Relaxed structures: In2Ga2AlAs5

A uniaxial stress strained In2Ga2AlAs5 along [1-100]. Positive strain is tensile. Indices refer to the conventional cell of the ordered crystal (R3m). The atoms and the rest of the lattice relaxed, so that the only stress is the imposed one.

In2Ga2AlAs5 (R3m), -2% uniaxial strain along [1-100], relaxed in PBE (VASP):
{"group": "Cm", "cell": {"a": 7.106, "b": 4.215, "c": 17.339, "beta": 97.36}, "sites": [["Al", "2a", 0.4008, 0, 0.2043], ["As", "2a", 0.0533, 0.5, 0.6557], ["As", "2a", 0.1484, 0, 0.4413], ["As", "2a", 0.2509, 0.5, 0.2493], ["As", "2a", 0.3544, 0, 0.0607], ["As", "2a", 0.4492, 0.5, 0.8461], ["Ga", "2a", 0.099, 0.5, 0.8], ["Ga", "2a", 0.2981, 0.5, 0.3947], ["In", "2a", 0.1974, 0, 0.5965], ["In", "2a", 0.4986, 0.5, 0.0013]]}

In2Ga2AlAs5 (R3m), -1% uniaxial strain along [1-100], relaxed in PBE (VASP):
{"group": "Cm", "cell": {"a": 7.179, "b": 4.2, "c": 17.324, "beta": 97.7}, "sites": [["Al", "2a", 0.4012, 0, 0.2044], ["As", "2a", 0.0525, 0.5, 0.6555], ["As", "2a", 0.1477, 0, 0.4412], ["As", "2a", 0.2503, 0.5, 0.2491], ["As", "2a", 0.354, 0, 0.0605], ["As", "2a", 0.4488, 0.5, 0.846], ["Ga", "2a", 0.0994, 0.5, 0.8001], ["Ga", "2a", 0.2982, 0.5, 0.3948], ["In", "2a", 0.1982, 0, 0.5968], ["In", "2a", 0.4997, 0.5, 0.0015]]}

In2Ga2AlAs5 (R3m), +1% uniaxial strain along [1-100], relaxed in PBE (VASP):
{"group": "Cm", "cell": {"a": 7.324, "b": 4.173, "c": 17.293, "beta": 98.34}, "sites": [["Al", "2a", 0.0981, 0.5, 0.7955], ["As", "2a", 0.0519, 0, 0.1542], ["As", "2a", 0.1471, 0.5, 0.9399], ["As", "2a", 0.2508, 0, 0.7512], ["As", "2a", 0.3533, 0.5, 0.5589], ["As", "2a", 0.4488, 0, 0.3449], ["Ga", "2a", 0.2013, 0, 0.6049], ["Ga", "2a", 0.3998, 0, 0.1997], ["In", "2a", 0.3002, 0.5, 0.4027], ["In", "2a", 0.4986, 0.5, 0.9981]]}

In2Ga2AlAs5 (R3m), +2% uniaxial strain along [1-100], relaxed in PBE (VASP):
{"group": "Cm", "cell": {"a": 7.396, "b": 4.162, "c": 17.276, "beta": 98.64}, "sites": [["Al", "2a", 0.0979, 0.5, 0.7954], ["As", "2a", 0.0523, 0, 0.1543], ["As", "2a", 0.1476, 0.5, 0.9401], ["As", "2a", 0.2513, 0, 0.7514], ["As", "2a", 0.3537, 0.5, 0.559], ["As", "2a", 0.4493, 0, 0.345], ["Ga", "2a", 0.2012, 0, 0.6048], ["Ga", "2a", 0.3996, 0, 0.1996], ["In", "2a", 0.2993, 0.5, 0.4025], ["In", "2a", 0.4978, 0.5, 0.9979]]}

In2Ga2AlAs5 (R3m), +2% uniaxial strain along [1-100], other dimensions held, relaxed in PBE (VASP):
{"group": "Cm", "cell": {"a": 7.396, "b": 4.186, "c": 17.316, "beta": 98.19}, "sites": [["Al", "2a", 0.0978, 0.5, 0.7955], ["As", "2a", 0.0523, 0, 0.1542], ["As", "2a", 0.1475, 0.5, 0.9402], ["As", "2a", 0.2511, 0, 0.7514], ["As", "2a", 0.3539, 0.5, 0.5589], ["As", "2a", 0.4492, 0, 0.345], ["Ga", "2a", 0.2015, 0, 0.6049], ["Ga", "2a", 0.3997, 0, 0.1996], ["In", "2a", 0.2992, 0.5, 0.4024], ["In", "2a", 0.4978, 0.5, 0.9978]]}
